Crystal record: CaZn3O4 (I-42m)

This crystal was modelled from MgZn3O4 (I-42m; itself made from ZnO by substitution) by replacing Mg by Ca.

We optimised the atoms and lattice with plane-wave r2SCAN in VASP, keeping the symmetry. For comparison we relaxed it with PBEsol (VASP), the machine-learned potential MACE-MPA-0 and TPSS (VASP).

Computing times, on virtual CPUs of a shared server
Method | k-points | One run
r2SCAN (VASP) | 8×8×8 | not given
r2SCAN (GPAW) | 8×8×8 | 8.3 min on 8 CPUs
PBEsol (VASP) | 8×8×8 | not given
TPSS (VASP) | 8×8×8 | not given
MACE-MPA-0 | n/a | under 1 s on 1 CPU
One run is the wall time to compute the 8-atom cell from scratch, at fixed geometry with those k-points, plus any analysis of its bands, orbitals and charges, which differs between methods.

{"space_group": "I-42m (No. 121)", "abc_angstrom": [4.784, 4.784, 9.124], "angles": [90, 90, 90], "sites": [["O", "8i", 0.2271, 0.2271, 0.136], ["Ca", "2b", 0, 0, 0.5], ["Zn", "4d", 0, 0.5, 0.25], ["Zn", "2a", 0, 0, 0]]}

Ca has 4 O at 2.22 Å; Zn has 4 O at 1.97 to 1.99 Å.

At 0 K, PBEsol finds no imaginary vibration at the zone centre.

Band gap (eV): r2SCAN gives 1.92, PBEsol gives 1.45, TPSS gives 1.52
Formation energy (eV/atom): r2SCAN gives −1.980, PBEsol gives −1.821, MACE-MPA-0 gives −1.897, TPSS gives −1.769
Volume per atom (Å³): r2SCAN gives 13.05, PBEsol gives 12.96, MACE-MPA-0 gives 13.60, TPSS gives 13.31
Mean static permittivity: PBEsol gives 9.0
Bulk modulus (GPa): PBEsol gives 125, MACE-MPA-0 gives 108
Harmonic-mean electron mass (m_e): r2SCAN gives 0.285, PBEsol gives 0.260, TPSS gives 0.258

In r2SCAN the gap is direct; the valence edge is mainly O p and Zn d; the conduction edge is mainly Zn s and O s. The force field rigid-ion Morse has no result, as it relaxes the crystal to another structure.